Ti5MnRh4 (P4/mmm)

The starting structure is a calculated one from the Alexandria database (agm003638726).

How was it computed?
Our DFT code relaxed the cell in r2SCAN, with our DFT code's soft PAW datasets, plane waves to 500 eV, Gaussian smearing of 0.1 eV. A copy was also relaxed with the hybrid HSE06 (our DFT code) and PBEsol (our DFT code).

Computing times, on virtual CPUs of a shared AMD EPYC server
Method | k-points | One run
r2SCAN (our DFT code) | 10×10×2 | 47 s on 1 CPU
r2SCAN (GPAW) | 10×10×2 | not given
PBEsol (our DFT code) | 10×10×2 | 28 s on 1 CPU
r2SCAN+rVV10 (our DFT code) | 10×10×2 | 35 s on 1 CPU
TM (VASP) | 10×10×2 | not given
HSE03 (our DFT code) | 10×10×2 | 38 s on 6 CPUs
HSE06 (our DFT code) | 10×10×2 | 45 s on 6 CPUs
One run is the wall time to compute the 10-atom cell from scratch, at fixed geometry with those k-points, plus any analysis of its bands, orbitals and charges, which differs between methods.

The properties listed below are for a state with no moment on Mn. The formation energy's elemental references include antiferromagnetic fcc Mn. HSE06 tends to make a metal's bands too wide and its moments too large, so a GGA is often nearer to measurement. The density of states is a broadened average over interpolated bands, and can be 20% or more from the value at the Fermi level itself.

Where are the atoms?
data_Ti5MnRh4
_symmetry_space_group_name_H-M 'P4/mmm'
_symmetry_Int_Tables_number 123
_cell_length_a 2.981
_cell_length_b 2.981
_cell_length_c 16.163
_cell_angle_alpha 90
_cell_angle_beta 90
_cell_angle_gamma 90
loop_
_atom_site_label
_atom_site_fract_x
_atom_site_fract_y
_atom_site_fract_z
Ti1 0 0 0
Ti2 0 0 0.2083
Ti3 0 0 0.4118
Mn1 0.5 0.5 0.5
Rh1 0.5 0.5 0.1113
Rh2 0.5 0.5 0.309

What does the calculation predict?
Property | Method and value
Formation energy (eV/atom) | r2SCAN gives −0.712, HSE06 gives −0.709, PBEsol gives −0.701
Volume per atom (Å³) | r2SCAN gives 14.37, HSE06 gives 14.28, PBEsol gives 14.06
Bulk modulus (GPa) | PBEsol gives 207
Density of states at E_F (states/eV per atom) | r2SCAN gives 0.67, HSE06 gives 0.37, PBEsol gives 0.76
Shear modulus (GPa) | PBEsol gives 65

It has no band gap in r2SCAN, and the states at the Fermi level are mainly Ti d and Rh d. It has none in HSE03 or HSE06 either.

What is known of its stability?
At 0 K, PBEsol finds no imaginary vibration at the zone centre, though the machine-learned potential PET-OMat-S finds it unstable, with imaginary vibration in a supercell of 40 atoms (down to 60i cm⁻¹).